Crystal record: BeCd2Te2Se (Cm)

BeCd2Te2Se was modelled from BeZn2Te3 (P3m1; itself made from ZnTe by substitution) by replacing 33.3% of the Te by Se in an ordered pattern, then replacing Zn by Cd.

Structure relaxed by PBEsol in our DFT code. Also run on that structure: the hybrid HSE06 (VASP). Relaxed separately: the machine-learned potential PET-MAD-S 1.6.

Computing times, on virtual CPUs of a shared AMD EPYC server
Method | k-points | One run
PBEsol (our DFT code) | 6×4×6 | 3.2 min on 1 CPU
r2SCAN (our DFT code) | 6×4×6 | 2.1 min on 2 CPUs
mBEEF (VASP) | 6×4×6 | not given
HSE06 (VASP) | 4×2×4 | not given
HSE12 (VASP) | 4×2×4 | not given
PET-MAD-S 1.6 | n/a | under 1 s on 1 CPU
One run is the wall time to compute the 12-atom cell from scratch, at fixed geometry with those k-points, plus any analysis of its bands, orbitals and charges, which differs between methods.

A machine-learned potential finds that this structure, once disturbed, distorts and gains at least 8 meV per atom. Spin-orbit coupling is left out of the properties listed below, though the crystal holds Te.

data_BeCd2Te2Se
_symmetry_space_group_name_H-M 'Cm'
_symmetry_Int_Tables_number 8
_cell_length_a 22.587
_cell_length_b 4.271
_cell_length_c 7.367
_cell_angle_alpha 90
_cell_angle_beta 108.94
_cell_angle_gamma 90
loop_
_atom_site_label
_atom_site_fract_x
_atom_site_fract_y
_atom_site_fract_z
Be1 0.7531 0 0.7729
Be2 0.2523 0 0.236
Cd1 0.0768 0 0.7369
Cd2 0.5912 0 0.2618
Cd3 0.9044 0 0.2438
Cd4 0.4118 0 0.7375
Te1 0.6398 0 0.6511
Te2 0.1404 0 0.1284
Se1 0.7812 0 0.1139
Te3 0.2817 0 0.6171
Te4 0.4616 0 0.1316
Se2 0.9557 0 0.6189

Property | Method and value
Band gap (eV) | PBEsol gives 0.74, HSE06 gives 1.65
Formation energy (eV/atom) | PBEsol gives −0.345, PET-MAD-S 1.6 gives −0.525
Volume per atom (Å³) | PBEsol gives 28.01, PET-MAD-S 1.6 gives 28.79
Bulk modulus (GPa) | PBEsol gives 47
Harmonic-mean electron mass (m_e) | PBEsol gives 0.100
Harmonic-mean hole mass (m_e) | PBEsol gives 0.22

In PBEsol the gap is direct; the valence edge is mainly Te p.

At 0 K, PBEsol finds a vibration that is very soft or unstable.